Crystal record: TaAsSe (Pbcm)

This crystal was built from TaNO (P21/c) by replacing N by As, then replacing O by Se.

Method
We optimised the atoms and lattice with plane-wave PBEsol in our DFT code, keeping the symmetry. For comparison we relaxed it with the hybrid HSE06 (our DFT code), the machine-learned potential SevenNet-0 and r2SCAN (our DFT code).

Computing times, on virtual CPUs of a shared AMD EPYC server
Method | k-points | One run
PBEsol (our DFT code) | 5×6×6 | 90 s on 1 CPU
r2SCAN (our DFT code) | 5×6×6 | 64 s on 1 CPU
TM (VASP) | 5×6×6 | not given
HSE06 (our DFT code) | 5×6×6 | 76 s on 8 CPUs
HISS (our DFT code) | 5×6×6 | 67 s on 8 CPUs
SevenNet-0 | n/a | under 1 s on 1 CPU
One run is the wall time to compute the 12-atom cell from scratch, at fixed geometry with those k-points, plus any analysis of its bands, orbitals and charges, which differs between methods.

The cell's proportions changed by 40% as it relaxed. HSE06 tends to make a metal's bands too wide and its moments too large, so a GGA is often nearer to measurement. The density of states is a broadened average over interpolated bands, and can be 20% or more from the value at the Fermi level itself.

Structure
{"space_group": "Pbcm (No. 57)", "abc_angstrom": [6.324, 7.1, 5.028], "angles": [90, 90, 90], "sites": [["As", "4c", 0.0699, 0.25, 0], ["Se", "4d", 0.6127, 0.0974, 0.25], ["Ta", "4d", 0.2226, 0.9568, 0.25]]}

Properties
Property | PBEsol | HSE06 | SevenNet-0 | r2SCAN
Formation energy (eV/atom) | −0.427 | −0.490 | −0.501 | −0.471
Volume per atom (Å³) | 18.81 | 19.04 | 19.13 | 19.31
Bulk modulus (GPa) | 129 | n/a | 105 | 128
Density of states within 0.4 eV of E_F (states/eV per atom) | 0.52 | 0.38 | n/a | 0.50
Shear modulus (GPa) | 56 | n/a | 24 | 59
Debye temperature from elasticity (K) | 299 | n/a | 197 | 308
Highest phonon at Γ (cm⁻¹) | 304 | n/a | 232 | 292

It has no band gap in PBEsol, and the states at the Fermi level are mainly Ta d. It has none in HSE06 or HISS either.

Stability
At 0 K, PBEsol finds no imaginary vibration at the zone centre.